Relaxed structures: AgAl7

One point defect at a time was put into AgAl7: Al vacancy (site 2 of 4); Al interstitial; H interstitial. The perfect cell has 32 atoms. Its lattice was held, and the atoms relaxed.

A neutral Al vacancy (site 2 of 4) in AgAl7 (R-3m), 32-atom cell, relaxed in r2SCAN:
{"group": "R3m", "cell": {"a": 5.695, "c": 54.973}, "sites": [["Ag", "3a", 0, 0, 0.5002], ["Ag", "9b", 0.1668, 0.3337, 0.833], ["Al", "3a", 0, 0, 0], ["Al", "3a", 0, 0, 0.1236], ["Al", "3a", 0, 0, 0.2501], ["Al", "3a", 0, 0, 0.6258], ["Al", "3a", 0, 0, 0.7499], ["Al", "3a", 0, 0, 0.8752], ["Al", "9b", 0.0001, 0.5001, 0.6251], ["Al", "9b", 0.0009, 0.5004, 0.1247], ["Al", "9b", 0.0011, 0.5006, 0.8751], ["Al", "9b", 0.0017, 0.5009, 0.2503], ["Al", "9b", 0.0058, 0.5029, 0.0008], ["Al", "9b", 0.1668, 0.3336, 0.7084], ["Al", "9b", 0.1707, 0.3413, 0.0826]]}

A neutral Al vacancy (site 2 of 4) in AgAl7 (R-3m), 32-atom cell, relaxed in PBEsol:
{"group": "R3m", "cell": {"a": 5.727, "c": 54.752}, "sites": [["Ag", "3a", 0, 0, 0.9998], ["Ag", "9b", 0.0005, 0.5002, 0.0004], ["Al", "3a", 0, 0, 0.2504], ["Al", "3a", 0, 0, 0.376], ["Al", "3a", 0, 0, 0.5], ["Al", "3a", 0, 0, 0.6255], ["Al", "3a", 0, 0, 0.7496], ["Al", "3a", 0, 0, 0.8742], ["Al", "9b", 0, 0.5, 0.8751], ["Al", "9b", 0.0003, 0.5001, 0.1246], ["Al", "9b", 0.0093, 0.5046, 0.7505], ["Al", "9b", 0.1673, 0.3346, 0.7081], ["Al", "9b", 0.1673, 0.3346, 0.9589], ["Al", "9b", 0.1676, 0.3352, 0.5835], ["Al", "9b", 0.1702, 0.3404, 0.8323]]}

A neutral Al interstitial in AgAl7 (R-3m), 32-atom cell, relaxed in r2SCAN:
33
Lattice="2.8477 4.9323 0 -2.8477 4.9323 0 -2.8477 -1.6441 18.3242" pbc="T T T"
Al -1.405 4.135 2.094
Al 0.029 6.632 2.073
Al 0.003 1.69 2.153
Al 1.423 4.156 2.152
Al -1.312 5.782 4.168
Al -2.799 3.315 4.275
Al 1.371 5.822 4.335
Al 0 3.356 4.39
Al -2.674 5.133 6.187
Al -1.338 7.222 6.36
Al -1.312 2.449 6.716
Al 0.181 4.839 6.87
Al -3.207 3.75 8.015
Al -2.842 6.367 9.095
Al -0.034 6.469 9.31
Al -1.332 3.946 9.562
Al 1.138 4.136 9.881
Al -1.5 5.791 11.625
Al -1.47 0.937 11.737
Al -2.9 3.277 11.741
Al -0.118 3.235 11.863
Al -2.901 0.041 13.898
Al -4.313 2.473 13.932
Al -2.891 4.967 13.892
Al -1.502 2.488 13.971
Al -2.885 1.667 16.106
Al -4.313 4.146 16.084
Al -1.453 4.148 16.09
Al -2.889 6.61 16.099
Ag -1.441 0.863 18.282
Ag -2.861 3.328 18.252
Ag -0.016 3.329 18.282
Ag -1.435 5.793 18.257

A neutral Al interstitial in AgAl7 (R-3m), 32-atom cell, relaxed in PBEsol:
33
Lattice="2.8637 4.9601 0 -2.8637 4.9601 0 -2.8637 -1.6534 18.2506" pbc="T T T"
Al 0.015 6.669 2.042
Al -0.008 1.699 2.126
Al -1.426 4.155 2.062
Al 1.422 4.179 2.115
Al -1.333 5.802 4.136
Al 0.034 8.292 4.242
Al -0.012 3.386 4.346
Al 1.355 5.851 4.295
Al -2.725 5.163 6.16
Al -1.38 7.262 6.31
Al -1.332 2.458 6.642
Al 0.158 4.86 6.878
Al -3.21 3.723 7.982
Al -2.821 6.401 8.992
Al -0.014 6.497 9.302
Al -1.309 3.958 9.516
Al 1.169 4.187 9.85
Al -1.51 5.827 11.584
Al -1.463 0.957 11.714
Al -2.902 3.299 11.703
Al -0.102 3.256 11.828
Al -2.911 0.047 13.858
Al -4.326 2.488 13.897
Al -1.502 2.51 13.941
Al -2.898 4.997 13.86
Al -4.334 4.173 16.044
Al -2.897 1.679 16.068
Al -1.455 4.177 16.052
Al -2.899 6.651 16.062
Ag -1.453 0.869 18.208
Ag -2.88 3.347 18.18
Ag -0.018 3.349 18.209
Ag -1.445 5.825 18.187

A neutral H interstitial in AgAl7 (R-3m), 32-atom cell, relaxed in r2SCAN:
{"group": "R3m", "cell": {"a": 5.695, "c": 54.973}, "sites": [["Ag", "3a", 0, 0, 0.4967], ["Ag", "9b", 0, 0.5, 0.4964], ["Al", "3a", 0, 0, 0.1212], ["Al", "3a", 0, 0, 0.2457], ["Al", "3a", 0, 0, 0.3715], ["Al", "3a", 0, 0, 0.621], ["Al", "3a", 0, 0, 0.7476], ["Al", "3a", 0, 0, 0.8713], ["Al", "3a", 0, 0, 0.9937], ["Al", "9b", 0.0002, 0.5001, 0.8713], ["Al", "9b", 0.0003, 0.5001, 0.9963], ["Al", "9b", 0.0007, 0.5004, 0.2459], ["Al", "9b", 0.0018, 0.5009, 0.1216], ["Al", "9b", 0.0144, 0.5072, 0.3724], ["Al", "9b", 0.1669, 0.3339, 0.0799], ["Al", "9b", 0.1681, 0.3363, 0.9538], ["H", "3a", 0, 0, 0.0271]]}

A neutral H interstitial in AgAl7 (R-3m), 32-atom cell, relaxed in PBEsol:
{"group": "R3m", "cell": {"a": 5.727, "c": 54.752}, "sites": [["Ag", "3a", 0, 0, 0.4996], ["Ag", "9b", 0.1667, 0.3334, 0.8332], ["Al", "3a", 0, 0, 0.0028], ["Al", "3a", 0, 0, 0.1256], ["Al", "3a", 0, 0, 0.248], ["Al", "3a", 0, 0, 0.3756], ["Al", "3a", 0, 0, 0.6245], ["Al", "3a", 0, 0, 0.7512], ["Al", "3a", 0, 0, 0.8744], ["Al", "9b", 0.0005, 0.5002, 0.2491], ["Al", "9b", 0.0035, 0.5018, 0.3762], ["Al", "9b", 0.1668, 0.3335, 0.4589], ["Al", "9b", 0.1669, 0.3337, 0.3333], ["Al", "9b", 0.1671, 0.3341, 0.0842], ["Al", "9b", 0.1676, 0.3353, 0.2073], ["Al", "9b", 0.1743, 0.3485, 0.9568], ["H", "3a", 0, 0, 0.9691]]}
